Relaxed structures: CaCuO2

Films of CaCuO2 with (001) faces were cut to different thicknesses. Each has the bulk's composition, and bare surfaces. Indices refer to the conventional cell of the ordered crystal (Cmcm). The in-plane lattice was held at the bulk's, and all atoms relaxed.

The (001) surface of CaCuO2 (Cmcm), 3.8 Å film, relaxed in r2SCAN:
8
Lattice="3.3103 0 0 -1.6551 7.8423 0 0 0 14.9159" pbc="T T F"
O 1.655 0.867 6.318
Cu 0 6.921 6.636
Ca 0 2.667 6.658
O 0 5.048 6.733
O 1.655 2.794 8.182
Cu 1.655 0.922 8.28
Ca 1.655 5.175 8.258
O 0 6.975 8.598

The (001) surface of CaCuO2 (Cmcm), 3.8 Å film, relaxed in PBEsol:
8
Lattice="3.2989 0 0 -1.6494 7.791 0 0 0 14.9159" pbc="T T F"
O 1.649 0.87 6.314
Cu 0 6.877 6.641
Ca 0 2.65 6.663
O 0 5.011 6.74
O 1.649 2.78 8.176
Cu 1.649 0.914 8.275
Ca 1.649 5.141 8.253
O 0 6.921 8.602

The (001) surface of CaCuO2 (Cmcm), 5.7 Å film, relaxed in r2SCAN:
12
Lattice="3.3103 0 0 -1.6551 7.8423 0 0 0 16.8318" pbc="T T F"
O 1.655 0.933 6.515
Cu 0 6.83 6.456
Ca 0 2.694 6.664
O 0 4.972 6.666
Cu 1.655 0.944 8.416
O 1.655 2.82 8.416
Ca 1.655 5.23 8.416
O 0 6.962 8.416
Ca 0 2.694 10.168
O 0 4.972 10.166
O 1.655 0.933 10.317
Cu 0 6.83 10.375

The (001) surface of CaCuO2 (Cmcm), 5.7 Å film, relaxed in PBEsol:
12
Lattice="3.2989 0 0 -1.6494 7.791 0 0 0 16.8318" pbc="T T F"
O 1.649 0.926 6.513
Cu 0 6.787 6.456
Ca 0 2.675 6.678
O 0 4.938 6.669
Cu 1.649 0.939 8.416
O 1.649 2.813 8.416
Ca 1.649 5.2 8.416
O 0 6.904 8.416
Ca 0 2.675 10.154
O 0 4.938 10.162
O 1.649 0.926 10.319
Cu 0 6.787 10.376

The (001) surface of CaCuO2 (Cmcm), 7.7 Å film, relaxed in r2SCAN:
16
Lattice="3.3103 0 0 -1.6551 7.8423 0 0 0 18.7477" pbc="T T F"
Cu 0 6.824 6.428
O 1.655 0.896 6.481
Ca 0 2.656 6.668
O 0 4.964 6.703
Ca 1.655 5.185 8.313
Cu 1.655 0.942 8.361
O 1.655 2.809 8.367
O 0 6.938 8.534
O 1.655 0.904 10.214
Ca 0 2.658 10.434
O 0 5.033 10.381
Cu 0 6.9 10.387
O 1.655 2.878 12.045
Ca 1.655 5.186 12.08
Cu 1.655 1.018 12.319
O 0 6.947 12.266

The (001) surface of CaCuO2 (Cmcm), 7.7 Å film, relaxed in PBEsol:
16
Lattice="3.2989 0 0 -1.6494 7.791 0 0 0 18.7477" pbc="T T F"
Cu 0 6.785 6.428
O 1.649 0.89 6.474
Ca 0 2.644 6.68
O 0 4.939 6.71
Ca 1.649 5.159 8.314
Cu 1.649 0.939 8.353
O 1.649 2.803 8.354
O 0 6.885 8.541
O 1.649 0.906 10.206
Ca 0 2.632 10.433
O 0 4.988 10.394
Cu 0 6.852 10.395
O 1.649 2.852 12.038
Ca 1.649 5.147 12.068
Cu 1.649 1.006 12.32
O 0 6.901 12.273
